Relaxed structures: GaAl2N3

One point defect at a time was put into GaAl2N3: Al vacancy (site 1 of 2); N vacancy (next to 1 Al and 3 Ga); Li interstitial. The perfect cell has 24 atoms. Its lattice was held, and the atoms relaxed.

A neutral Al vacancy (site 1 of 2) in GaAl2N3 (P3m1), 24-atom cell, spin-polarized, relaxed in PBEsol (Quantum ESPRESSO):
{"group": "P3m1", "cell": {"a": 6.25, "c": 7.655}, "sites": [["Al", "1b", "1/3", "2/3", 0.6619], ["Al", "3d", 0.0053, 0.5027, 0.3323], ["Al", "3d", 0.3357, 0.1678, 0.6683], ["Ga", "1c", "2/3", "1/3", 0.005], ["Ga", "3d", 0.1677, 0.3354, 0.9991], ["N", "1a", 0, 0, 0.0625], ["N", "1b", "1/3", "2/3", 0.4147], ["N", "1c", "2/3", "1/3", 0.7541], ["N", "3d", 0.0021, 0.5011, 0.0883], ["N", "3d", 0.1674, 0.3348, 0.7415], ["N", "3d", 0.3746, 0.1873, 0.4258]]}

A neutral N vacancy (next to 1 Al and 3 Ga) in GaAl2N3 (P3m1), 24-atom cell, spin-polarized, relaxed in PBEsol (Quantum ESPRESSO):
{"group": "P3m1", "cell": {"a": 6.25, "c": 7.655}, "sites": [["Al", "1a", 0, 0, 0.3318], ["Al", "1b", "1/3", "2/3", 0.6686], ["Al", "3d", 0.0018, 0.5009, 0.3346], ["Al", "3d", 0.3322, 0.1661, 0.6645], ["Ga", "1c", "2/3", "1/3", 0.9979], ["Ga", "3d", 0.16, 0.32, 0.004], ["N", "1b", "1/3", "2/3", 0.4189], ["N", "1c", "2/3", "1/3", 0.741], ["N", "3d", 0.0002, 0.5001, 0.0885], ["N", "3d", 0.1659, 0.3317, 0.7452], ["N", "3d", 0.332, 0.166, 0.4141]]}

A neutral Li interstitial in GaAl2N3 (P3m1), 24-atom cell, spin-polarized, relaxed in PBEsol (Quantum ESPRESSO):
{"group": "P3m1", "cell": {"a": 6.25, "c": 7.655}, "sites": [["Al", "1a", 0, 0, 0.3334], ["Al", "1b", "1/3", "2/3", 0.6666], ["Al", "3d", 0.0007, 0.5004, 0.3381], ["Al", "3d", 0.3437, 0.1718, 0.6557], ["Ga", "1c", "2/3", "1/3", 0.9987], ["Ga", "3d", 0.1734, 0.3468, 0.0074], ["Li", "1a", 0, 0, 0.8363], ["N", "1a", 0, 0, 0.0843], ["N", "1b", "1/3", "2/3", 0.4184], ["N", "1c", "2/3", "1/3", 0.744], ["N", "3d", 0.1639, 0.3277, 0.7455], ["N", "3d", 0.3329, 0.1665, 0.4124], ["N", "3d", 0.5018, 0.0036, 0.0925]]}
